Relaxed structures: In2Ga2SeTe3

Biaxial strain was applied to In2Ga2SeTe3 in the (001) plane. Positive strain is tensile. Indices refer to the conventional cell of the ordered crystal (Fmm2). On the tetragonal axes of the simpler crystal in which Se and Te aren't told apart, (001) is of the type {110}. The atoms and the rest of the lattice relaxed, so that the only stress is the imposed one.

In2Ga2SeTe3 (Fmm2), -1.2% biaxial strain in the (001) plane, relaxed in PBE (VASP):
{"group": "Fmm2", "cell": {"a": 6.633, "b": 11.819, "c": 12.169}, "sites": [["Ga", "8d", 0.2434, 0, 0.4969], ["In", "8b", 0.25, 0.25, 0.2476], ["Se", "4a", 0, 0, 0.344], ["Te", "4a", 0, 0, 0.6732], ["Te", "8c", 0, 0.1744, 0.9969]]}

In2Ga2SeTe3 (Fmm2), +1.2% biaxial strain in the (001) plane, relaxed in PBE (VASP) (doubtful):
{"group": "Fmm2", "cell": {"a": 6.794, "b": 12.106, "c": 11.983}, "sites": [["Ga", "8d", 0.2429, 0, 0.5028], ["In", "8b", 0.25, 0.25, 0.2535], ["Se", "4a", 0, 0, 0.656], ["Te", "4a", 0, 0, 0.3257], ["Te", "8c", 0, 0.169, 0.0029]]}

In2Ga2SeTe3 (Fmm2), +2.4% biaxial strain in the (001) plane, relaxed in PBE (VASP) (doubtful):
{"group": "Fmm2", "cell": {"a": 6.875, "b": 12.25, "c": 11.89}, "sites": [["Ga", "8d", 0.2426, 0, 0.5026], ["In", "8b", 0.25, 0.25, 0.2539], ["Se", "4a", 0, 0, 0.6561], ["Te", "4a", 0, 0, 0.3252], ["Te", "8c", 0, 0.1663, 0.0028]]}

In2Ga2SeTe3 (Fmm2), +2.4% biaxial strain in the (001) plane, other dimensions held, relaxed in PBE (VASP):
{"group": "Fmm2", "cell": {"a": 6.875, "b": 12.25, "c": 12.08}, "sites": [["Ga", "8d", 0.2428, 0, 0.5024], ["In", "8b", 0.25, 0.25, 0.2542], ["Se", "4a", 0, 0, 0.6535], ["Te", "4a", 0, 0, 0.3274], ["Te", "8c", 0, 0.1665, 0.0029]]}
